Li2BaSi4 (Ima2)

Li2BaSi4 was built from Na2BaSi4 (Ima2) by replacing Na by Li.

Structure relaxed by PBE in a DFT program. Also run on that structure: the hybrid HSE03. Relaxed separately: the machine-learned potential PET-OMat-S and r2SCAN+D4.

Computing times, on virtual CPUs of a shared Intel Xeon (Granite Rapids) server
Method | k-points | One run
PBE | 3×3×3 | 64 s on 1 CPU
r2SCAN+D4 | 3×3×3 | 65 s on 2 CPUs
HSE03 | 2×2×2 | 5.3 min on 2 CPUs
PET-OMat-S | n/a | under 1 s on 1 CPU
One run is the wall time to compute the 28-atom cell from scratch, at fixed geometry with those k-points, plus any analysis of its bands, orbitals and charges, which differs between methods.

A machine-learned potential finds that this structure, once disturbed, distorts and gains at least 8 meV per atom.

Orthorhombic, Ima2 (No. 46), with a = 9.129 Å, b = 17.114 Å, c = 8.337 Å
Li 4a (0, 0, 0.508), 8c (0.027, 0.7239, 0.484), 4b (3/4, 0.1120, 0.387)
Si 4b (1/4, 0.1361, 0.062), 8c (0.112, 0.1620, 0.299), 8c (0.117, 0.6549, 0.173), 4b (1/4, 0.0426, 0.292), 4b (1/4, 0.5327, 0.200), 4b (1/4, 0.6303, 0.416)
Ba 4a (0, 0, 0.001), 4b (1/4, 0.3338, 0.166)

Property | PBE | HSE03 | PET-OMat-S | r2SCAN+D4
Band gap (eV) | 0.89 | 1.19 | n/a | 1.14
Formation energy (eV/atom) | −0.216 | n/a | −0.189 | −0.239
Volume per atom (Å³) | 23.26 | n/a | 23.59 | 23.18
Harmonic-mean hole mass (m_e) | 0.34 | n/a | n/a | 0.38
Highest TO phonon at Γ (cm⁻¹) | 486 | n/a | 488 | n/a

In PBE the gap is indirect; the valence edge is mainly Si p; the conduction edge is mainly Ba d and Si p.

At 0 K, PBE finds it unstable, with imaginary vibration at the zone centre (down to 48i cm⁻¹).